Relaxed structures: TaWMoN3

In TaWMoN3, one Mo atom in 4 was replaced by Mn, Nb or Bi. All runs used one cell of 24 atoms, in which the atoms and the lattice relaxed.

TaWMoN3 (R3), relaxed in MS2 (VASP):
{"group": "R3", "cell": {"a": 4.99, "c": 8.573}, "sites": [["Mo", "3a", 0, 0, 0.5], ["N", "9b", 0.0005, 0.3292, 0.0001], ["Ta", "3a", 0, 0, 0.8324], ["W", "3a", 0, 0, 0.1673]]}

Mn substituting for Mo in TaWMoN3 (R3), 1 in 4, spin-polarized, relaxed in PBEsol (VASP):
{"group": "R3", "cell": {"a": 9.97, "c": 8.493}, "sites": [["Mn", "3a", 0, 0, 0.5011], ["Mo", "9b", 0.0006, 0.5024, 0.4998], ["N", "9b", 0.0003, 0.3356, 0.0008], ["N", "9b", 0.0005, 0.8309, 0.3283], ["N", "9b", 0.1663, 0.1652, 0.9993], ["N", "9b", 0.1671, 0.6687, 0.3378], ["Ta", "3a", 0, 0, 0.17], ["Ta", "9b", 0.0026, 0.5011, 0.1673], ["W", "3a", 0, 0, 0.8302], ["W", "9b", 0.1664, 0.8326, 0.1663]]}

Nb substituting for Mo in TaWMoN3 (R3), 1 in 4, relaxed in PBEsol (VASP):
{"group": "R3", "cell": {"a": 9.993, "c": 8.556}, "sites": [["Mo", "9b", 0.1659, 0.3343, 0.8325], ["N", "9b", 0.0003, 0.3344, 0.0002], ["N", "9b", 0.0011, 0.8352, 0.9998], ["N", "9b", 0.0019, 0.8331, 0.3347], ["N", "9b", 0.1663, 0.668, 0.3319], ["Nb", "3a", 0, 0, 0.5003], ["Ta", "3a", 0, 0, 0.167], ["Ta", "9b", 0.1675, 0.3355, 0.5009], ["W", "3a", 0, 0, 0.8338], ["W", "9b", 0.001, 0.4997, 0.8329]]}

Bi substituting for Mo in TaWMoN3 (R3), 1 in 4, relaxed in PBEsol (VASP):
{"group": "R3", "cell": {"a": 10.112, "c": 8.715}, "sites": [["Bi", "3a", 0, 0, 0.5001], ["Mo", "9b", 0.1634, 0.8298, 0.8339], ["N", "9b", 0.001, 0.3372, 0.9997], ["N", "9b", 0.0015, 0.8239, 0.3143], ["N", "9b", 0.0021, 0.8275, 0.6888], ["N", "9b", 0.166, 0.1647, 0.9986], ["Ta", "3a", 0, 0, 0.1618], ["Ta", "9b", 0.1663, 0.3354, 0.5026], ["W", "3a", 0, 0, 0.8393], ["W", "9b", 0.0062, 0.5024, 0.8283]]}

Bi substituting for Mo in TaWMoN3 (R3), 1 in 4, relaxed in MS2 (VASP):
{"group": "R3", "cell": {"a": 10.115, "c": 8.744}, "sites": [["Bi", "3a", 0, 0, 0.5007], ["Mo", "9b", 0.1625, 0.8288, 0.8341], ["N", "9b", 0.0003, 0.8269, 0.6884], ["N", "9b", 0.0008, 0.3375, 0.9999], ["N", "9b", 0.0029, 0.8254, 0.3147], ["N", "9b", 0.1657, 0.1641, 0.9985], ["Ta", "3a", 0, 0, 0.1617], ["Ta", "9b", 0.1662, 0.3355, 0.5028], ["W", "3a", 0, 0, 0.8393], ["W", "9b", 0.0058, 0.5025, 0.8278]]}
